Relaxed structures: LiAuO

A uniaxial stress strained LiAuO along [100]. Positive strain is tensile. Indices refer to the conventional cell of the ordered crystal (Fddd). The atoms and the rest of the lattice relaxed, so that the only stress is the imposed one.

LiAuO (Fddd), -0.75% uniaxial strain along [100], relaxed in PBE:
{"group": "Fddd", "origin": 2, "cell": {"a": 7.517, "b": 8.654, "c": 9.823}, "sites": [["Au", "16d", 0, 0, 0.5], ["Li", "16g", 0.125, 0.125, 0.2521], ["O", "16e", 0.0758, 0.375, 0.375]]}

LiAuO (Fddd), -1.5% uniaxial strain along [100], relaxed in PBE:
{"group": "Fddd", "origin": 2, "cell": {"a": 7.46, "b": 8.714, "c": 9.834}, "sites": [["Au", "16d", 0, 0, 0.5], ["Li", "16g", 0.125, 0.125, 0.2521], ["O", "16e", 0.076, 0.375, 0.375]]}

LiAuO (Fddd), -2.25% uniaxial strain along [100], relaxed in PBE:
{"group": "Fddd", "origin": 2, "cell": {"a": 7.403, "b": 8.774, "c": 9.845}, "sites": [["Au", "16d", 0, 0, 0.5], ["Li", "16g", 0.125, 0.125, 0.2521], ["O", "16e", 0.0762, 0.375, 0.375]]}

LiAuO (Fddd), -2.25% uniaxial strain along [100], other dimensions held, relaxed in PBE:
{"group": "Fddd", "origin": 2, "cell": {"a": 7.403, "b": 8.597, "c": 9.811}, "sites": [["Au", "16d", 0, 0, 0.5], ["Li", "16g", 0.125, 0.125, 0.2529], ["O", "16e", 0.0742, 0.375, 0.375]]}
